Relaxed structures: Ti3MoN2

Films of Ti3MoN2 with (010) faces were cut to different thicknesses. Each has the bulk's composition, and bare surfaces. Indices refer to the conventional cell of the ordered crystal (Imm2). On the tetragonal axes of the simpler crystal in which Ti and Mo aren't told apart, (010) is of the type {100}. The in-plane lattice was held at the bulk's, and all atoms relaxed.

Ti3MoN2 (Imm2), relaxed in r2SCAN (VASP):
{"group": "Imm2", "cell": {"a": 4.171, "b": 4.175, "c": 8.592}, "sites": [["Mo", "2b", 0, 0.5, 0.485], ["N", "2a", 0, 0, 0.0033], ["N", "2b", 0, 0.5, 0.2446], ["Ti", "2a", 0, 0, 0.2399], ["Ti", "2a", 0, 0, 0.7634], ["Ti", "2b", 0, 0.5, 0.0139]]}

Ti3MoN2 (Imm2), relaxed in PBEsol (GPAW):
{"group": "Imm2", "cell": {"a": 4.13, "b": 4.153, "c": 8.542}, "sites": [["Mo", "2b", 0, 0.5, 0.4844], ["N", "2a", 0, 0, 0.003], ["N", "2b", 0, 0.5, 0.2454], ["Ti", "2a", 0, 0, 0.2397], ["Ti", "2a", 0, 0, 0.7636], ["Ti", "2b", 0, 0.5, 0.0139]]}

The (010) surface of Ti3MoN2 (Imm2), 4.1 Å film, relaxed in r2SCAN (VASP):
12
Lattice="4.1708 0 0 0 8.592 0 0 0 15.0736" pbc="T T F"
N 0 6.502 6.278
N 2.085 4.251 6.378
Ti 2.085 6.286 6.528
Ti 2.085 2.28 6.633
Ti 0 8.451 6.587
Mo 0 4.45 6.759
Mo 2.085 0.154 8.315
Ti 0 6.576 8.44
Ti 0 1.99 8.546
Ti 2.085 4.155 8.487
N 0 8.547 8.696
N 2.085 2.206 8.796

The (010) surface of Ti3MoN2 (Imm2), 4.1 Å film, relaxed in PBEsol (GPAW):
12
Lattice="4.1294 0 0 0 8.5429 0 0 0 15.0736" pbc="T T F"
N 0 6.458 6.279
N 2.065 4.228 6.381
Ti 2.065 6.255 6.532
Ti 2.065 2.259 6.645
Ti 0 8.406 6.599
Mo 0 4.429 6.72
Mo 2.065 0.158 8.354
Ti 0 6.531 8.429
Ti 0 1.983 8.541
Ti 2.065 4.135 8.475
N 0 8.499 8.692
N 2.065 2.187 8.795

The (010) surface of Ti3MoN2 (Imm2), 6.2 Å film, relaxed in r2SCAN (VASP):
18
Lattice="4.1708 0 0 0 8.592 0 0 0 17.1473" pbc="T T F"
N 2.085 4.275 6.434
N 0 6.507 6.373
Ti 2.085 2.296 6.586
Ti 2.085 6.306 6.553
Ti 0 8.439 6.599
Mo 0 4.462 6.904
Mo 2.085 0.023 8.574
Ti 0 2.03 8.574
N 2.085 2.16 8.574
Ti 2.085 4.221 8.574
Ti 0 6.508 8.574
N 0 8.556 8.574
Mo 0 4.462 10.243
Ti 0 8.439 10.548
Ti 2.085 2.296 10.562
Ti 2.085 6.306 10.594
N 2.085 4.275 10.714
N 0 6.507 10.774

The (010) surface of Ti3MoN2 (Imm2), 6.2 Å film, relaxed in PBEsol (GPAW):
18
Lattice="4.1294 0 0 0 8.5429 0 0 0 17.1473" pbc="T T F"
N 2.065 4.246 6.413
N 0 6.465 6.365
Ti 2.065 6.258 6.55
Ti 2.065 2.281 6.585
Ti 0 8.397 6.606
Mo 0 4.437 6.708
Mo 2.065 0.067 8.574
Ti 0 2.029 8.574
N 2.065 2.171 8.574
Ti 2.065 4.21 8.574
Ti 0 6.431 8.574
N 0 8.488 8.574
Mo 0 4.437 10.439
Ti 0 8.397 10.541
Ti 2.065 2.281 10.563
Ti 2.065 6.258 10.597
N 2.065 4.246 10.735
N 0 6.465 10.782

The (010) surface of Ti3MoN2 (Imm2), 8.3 Å film, relaxed in r2SCAN (VASP):
24
Lattice="4.1708 0 0 0 8.592 0 0 0 19.2209" pbc="T T F"
N 2.085 4.277 6.401
N 0 6.521 6.364
Ti 2.085 6.295 6.542
Ti 2.085 2.299 6.562
Ti 0 8.467 6.579
Mo 0 4.472 6.731
Ti 0 2.042 8.549
Mo 2.085 0.074 8.577
N 2.085 2.186 8.558
Ti 2.085 4.208 8.592
Ti 0 6.469 8.59
N 0 8.538 8.568
Ti 2.085 2.173 10.631
Mo 0 4.37 10.644
Ti 0 8.504 10.629
N 2.085 4.242 10.653
Ti 2.085 6.338 10.672
N 0 6.482 10.662
Mo 2.085 0.176 12.489
Ti 2.085 4.171 12.641
Ti 0 1.999 12.679
Ti 0 6.595 12.659
N 0 8.573 12.82
N 2.085 2.225 12.857

The (010) surface of Ti3MoN2 (Imm2), 8.3 Å film, relaxed in PBEsol (GPAW):
24
Lattice="4.1294 0 0 0 8.5429 0 0 0 19.2209" pbc="T T F"
N 2.065 4.25 6.418
N 0 6.474 6.374
Ti 2.065 2.281 6.574
Ti 2.065 6.257 6.555
Ti 0 8.418 6.589
Mo 0 4.446 6.698
Mo 2.065 0.09 8.564
Ti 0 2.025 8.555
N 2.065 2.172 8.568
Ti 2.065 4.185 8.596
Ti 0 6.44 8.591
N 0 8.491 8.574
Ti 2.065 2.169 10.63
N 2.065 4.22 10.647
Ti 0 8.456 10.625
Mo 0 4.361 10.657
Ti 2.065 6.297 10.666
N 0 6.443 10.653
Mo 2.065 0.175 12.523
Ti 2.065 4.147 12.632
Ti 0 6.552 12.647
Ti 0 1.985 12.666
N 2.065 2.203 12.847
N 0 8.522 12.803
